Relaxed structures: LuCo2Ge2

In LuCo2Ge2, a fraction x of the Lu atoms was replaced by Sr. Every composition used one cell of 10 atoms with 2 of these sites, and the atoms and the lattice relaxed.

LuCo2Ge2 (Fmmm), relaxed in optPBE-vdW (VASP):
{"group": "Fmmm", "cell": {"a": 5.549, "b": 5.551, "c": 10.087}, "sites": [["Co", "8f", 0.25, 0.25, 0.25], ["Ge", "8i", 0, 0, 0.3742], ["Lu", "4a", 0, 0, 0]]}

LuCo2Ge2 (Fmmm), relaxed in HSEsol (our DFT code):
{"group": "Fmmm", "cell": {"a": 5.451, "b": 5.452, "c": 9.821}, "sites": [["Co", "8f", 0.25, 0.25, 0.25], ["Ge", "8i", 0, 0, 0.3723], ["Lu", "4a", 0, 0, 0]]}

LuCo2Ge2 (started in Fmmm), relaxed in AM05 (SIESTA):
{"group": "I4/mmm", "cell": {"a": 3.866, "c": 9.974}, "sites": [["Co", "4d", 0, 0.5, 0.25], ["Ge", "4e", 0, 0, 0.3752], ["Lu", "2a", 0, 0, 0]]}

SrLuCo4Ge4 (Cmmm), relaxed in PBEsol (our DFT code):
{"group": "Cmmm", "cell": {"a": 5.558, "b": 10.132, "c": 5.568}, "sites": [["Co", "8m", 0.25, 0.25, 0.2558], ["Ge", "4i", 0, 0.3673, 0], ["Ge", "4j", 0, 0.1278, 0.5], ["Lu", "2c", 0, 0.5, 0.5], ["Sr", "2a", 0, 0, 0]]}

SrLuCo4Ge4 (Cmmm), relaxed in optPBE-vdW (VASP):
{"group": "Cmmm", "cell": {"a": 5.659, "b": 10.297, "c": 5.671}, "sites": [["Co", "8m", 0.25, 0.25, 0.2562], ["Ge", "4i", 0, 0.3662, 0], ["Ge", "4j", 0, 0.1284, 0.5], ["Lu", "2c", 0, 0.5, 0.5], ["Sr", "2a", 0, 0, 0]]}

SrLuCo4Ge4 (Cmmm), relaxed in HSE06 (our DFT code):
{"group": "Cmmm", "cell": {"a": 5.608, "b": 10.093, "c": 5.622}, "sites": [["Co", "8m", 0.25, 0.25, 0.2559], ["Ge", "4i", 0, 0.3635, 0], ["Ge", "4j", 0, 0.1306, 0.5], ["Lu", "2c", 0, 0.5, 0.5], ["Sr", "2a", 0, 0, 0]]}

SrLuCo4Ge4 (Cmmm), relaxed in HSEsol (our DFT code):
{"group": "Cmmm", "cell": {"a": 5.549, "b": 10.006, "c": 5.563}, "sites": [["Co", "8m", 0.25, 0.25, 0.256], ["Ge", "4i", 0, 0.364, 0], ["Ge", "4j", 0, 0.1303, 0.5], ["Lu", "2c", 0, 0.5, 0.5], ["Sr", "2a", 0, 0, 0]]}

SrLuCo4Ge4 (Cmmm), relaxed in AM05 (SIESTA):
{"group": "Cmmm", "cell": {"a": 5.571, "b": 10.138, "c": 5.584}, "sites": [["Co", "8m", 0.25, 0.25, 0.2561], ["Ge", "4i", 0, 0.3686, 0], ["Ge", "4j", 0, 0.1266, 0.5], ["Lu", "2c", 0, 0.5, 0.5], ["Sr", "2a", 0, 0, 0]]}

SrCo2Ge2 (Fmmm), relaxed in r2SCAN (our DFT code):
{"group": "Fmmm", "cell": {"a": 5.639, "b": 5.641, "c": 10.978}, "sites": [["Co", "8f", 0.25, 0.25, 0.25], ["Ge", "8i", 0, 0, 0.3569], ["Sr", "4a", 0, 0, 0]]}

SrCo2Ge2 (Fmmm), relaxed in PBEsol (our DFT code):
{"group": "Fmmm", "cell": {"a": 5.619, "b": 5.62, "c": 10.702}, "sites": [["Co", "8f", 0.25, 0.25, 0.25], ["Ge", "8i", 0, 0, 0.3609], ["Sr", "4a", 0, 0, 0]]}

SrCo2Ge2 (Fmmm), relaxed in HSE06 (our DFT code):
{"group": "Fmmm", "cell": {"a": 5.676, "b": 5.677, "c": 10.703}, "sites": [["Co", "8f", 0.25, 0.25, 0.25], ["Ge", "8i", 0, 0, 0.3556], ["Sr", "4a", 0, 0, 0]]}

SrCo2Ge2 (Fmmm), relaxed in HSEsol (our DFT code):
{"group": "Fmmm", "cell": {"a": 5.615, "b": 5.616, "c": 10.576}, "sites": [["Co", "8f", 0.25, 0.25, 0.25], ["Ge", "8i", 0, 0, 0.3566], ["Sr", "4a", 0, 0, 0]]}

SrCo2Ge2 (Fmmm), relaxed in AM05 (SIESTA):
{"group": "Fmmm", "cell": {"a": 5.642, "b": 5.65, "c": 10.624}, "sites": [["Co", "8f", 0.25, 0.25, 0.25], ["Ge", "8i", 0, 0, 0.3634], ["Sr", "4a", 0, 0, 0]]}
